Relaxed structures: CdSe

Superlattices of CdSe and MnSe were built with (0001) interfaces. Each has n planes of Cd and then n of Mn, and n was varied. Each stands free: its atoms and lattice relaxed, so the two kinds of layer share one in-plane lattice. The two pure crystals are given unstrained, in the same structure.

MnCdSe2 (P-3m1), 1 + 1 superlattice, spin-polarized, relaxed in r2SCAN (GPAW):
{"group": "P-3m1", "cell": {"a": 3.932, "c": 6.506}, "sites": [["Cd", "1b", 0, 0, 0.5], ["Mn", "1a", 0, 0, 0], ["Se", "2d", "1/3", "2/3", 0.7627]]}

MnCdSe2 (P-6m2), 2 + 2 superlattice, spin-polarized, not the ground state, relaxed in r2SCAN (GPAW):
{"group": "P-6m2", "cell": {"a": 3.933, "c": 13.046}, "sites": [["Cd", "2g", 0, 0, 0.3705], ["Mn", "2g", 0, 0, 0.1214], ["Se", "1e", "2/3", "1/3", 0], ["Se", "1f", "2/3", "1/3", 0.5], ["Se", "2h", "1/3", "2/3", 0.239]]}

MnCdSe2 (P-3m1), 3 + 3 superlattice, spin-polarized, not the ground state, relaxed in PBEsol (VASP):
{"group": "P-3m1", "cell": {"a": 3.887, "c": 18.667}, "sites": [["Cd", "1b", 0, 0, 0.5], ["Cd", "2c", 0, 0, 0.3198], ["Mn", "1a", 0, 0, 0], ["Mn", "2c", 0, 0, 0.1506], ["Se", "2d", "1/3", "2/3", 0.0728], ["Se", "2d", "1/3", "2/3", 0.4089], ["Se", "2d", "1/3", "2/3", 0.7745]]}

MnCdSe2 (P-3m1), 3 + 3 superlattice, spin-polarized, not the ground state, relaxed in r2SCAN (GPAW):
{"group": "P-3m1", "cell": {"a": 3.935, "c": 19.593}, "sites": [["Cd", "1b", 0, 0, 0.5], ["Cd", "2c", 0, 0, 0.3276], ["Mn", "1a", 0, 0, 0], ["Mn", "2c", 0, 0, 0.1617], ["Se", "2d", "1/3", "2/3", 0.0806], ["Se", "2d", "1/3", "2/3", 0.4136], ["Se", "2d", "1/3", "2/3", 0.7601]]}

MnCdSe2 (P-6m2), 4 + 4 superlattice, spin-polarized, not the ground state, relaxed in PBEsol (VASP):
{"group": "P-6m2", "cell": {"a": 3.883, "c": 24.737}, "sites": [["Cd", "2g", 0, 0, 0.2956], ["Cd", "2g", 0, 0, 0.4318], ["Mn", "2g", 0, 0, 0.0561], ["Mn", "2g", 0, 0, 0.1686], ["Se", "1c", "1/3", "2/3", 0], ["Se", "1d", "1/3", "2/3", 0.5], ["Se", "2h", "1/3", "2/3", 0.2242], ["Se", "2i", "2/3", "1/3", 0.1096], ["Se", "2i", "2/3", "1/3", 0.3626]]}

MnCdSe2 (P-6m2), 4 + 4 superlattice, spin-polarized, not the ground state, relaxed in r2SCAN (GPAW):
{"group": "P-6m2", "cell": {"a": 3.935, "c": 26.142}, "sites": [["Cd", "2g", 0, 0, 0.3061], ["Cd", "2g", 0, 0, 0.4353], ["Mn", "2g", 0, 0, 0.0606], ["Mn", "2g", 0, 0, 0.1817], ["Se", "1c", "1/3", "2/3", 0], ["Se", "1d", "1/3", "2/3", 0.5], ["Se", "2h", "1/3", "2/3", 0.2402], ["Se", "2i", "2/3", "1/3", 0.1208], ["Se", "2i", "2/3", "1/3", 0.3705]]}
